Relaxed structures: MnCu2

Films of MnCu2 with (0001) faces were cut to different thicknesses. Each has the bulk's composition, and bare surfaces. Indices refer to the conventional cell of the ordered crystal (P-3m1). On the cubic axes of the simpler crystal in which Mn and Cu aren't told apart, (0001) is of the type {111}. The in-plane lattice was held at the bulk's, and all atoms relaxed.

MnCu2 (P-3m1), relaxed in LDA (Quantum ESPRESSO):
{"group": "P-3m1", "cell": {"a": 2.43, "c": 6.214}, "sites": [["Cu", "2d", "1/3", "2/3", 0.1675], ["Mn", "1b", 0, 0, 0.5]]}

MnCu2 (P-3m1), relaxed in PBE (VASP):
{"group": "P-3m1", "cell": {"a": 2.495, "c": 6.413}, "sites": [["Cu", "2d", "1/3", "2/3", 0.1683], ["Mn", "1b", 0, 0, 0.5]]}

The (0001) surface of MnCu2 (P-3m1), 6.2 Å film, relaxed in LDA (Quantum ESPRESSO) (doubtful):
3
Lattice="2.4304 0 0 -1.2152 2.1048 0 0 0 17.1514" pbc="T T F"
Cu 0 1.403 6.51
Mn 0 0 8.576
Cu 1.215 0.702 10.642

The (0001) surface of MnCu2 (P-3m1), 6.2 Å film, relaxed in PBE (VASP) (doubtful):
3
Lattice="2.495 0 0 -1.2475 2.1607 0 0 0 17.1514" pbc="T T F"
Cu 0 1.44 6.453
Mn 0 0 8.576
Cu 1.247 0.72 10.699

The (0001) surface of MnCu2 (P-3m1), 12.5 Å film, relaxed in LDA (Quantum ESPRESSO) (doubtful):
6
Lattice="2.4304 0 0 -1.2152 2.1048 0 0 0 23.3914" pbc="T T F"
Cu 0 1.403 6.53
Mn 0 0 8.588
Cu 1.215 0.702 10.656
Cu 0 1.403 12.735
Mn 0 0 14.803
Cu 1.215 0.702 16.861

The (0001) surface of MnCu2 (P-3m1), 12.5 Å film, relaxed in PBE (VASP) (doubtful):
6
Lattice="2.495 0 0 -1.2475 2.1607 0 0 0 23.3914" pbc="T T F"
Cu 0 1.44 6.381
Mn 0 0 8.497
Cu 1.247 0.72 10.62
Cu 0 1.44 12.771
Mn 0 0 14.894
Cu 1.247 0.72 17.01

The (0001) surface of MnCu2 (P-3m1), 18.7 Å film, relaxed in LDA (Quantum ESPRESSO) (doubtful):
9
Lattice="2.4304 0 0 -1.2152 2.1048 0 0 0 29.6314" pbc="T T F"
Cu 0 1.403 6.53
Mn 0 0 8.59
Cu 1.215 0.702 10.66
Cu 0 1.403 12.745
Mn 0 0 14.816
Cu 1.215 0.702 16.886
Cu 0 1.403 18.971
Mn 0 0 21.041
Cu 1.215 0.702 23.101

The (0001) surface of MnCu2 (P-3m1), 18.7 Å film, relaxed in PBE (VASP) (doubtful):
9
Lattice="2.495 0 0 -1.2475 2.1607 0 0 0 29.6314" pbc="T T F"
Cu 0 1.44 6.299
Mn 0 0 8.413
Cu 1.247 0.72 10.538
Cu 0 1.44 12.691
Mn 0 0 14.816
Cu 1.247 0.72 16.94
Cu 0 1.44 19.093
Mn 0 0 21.218
Cu 1.247 0.72 23.332
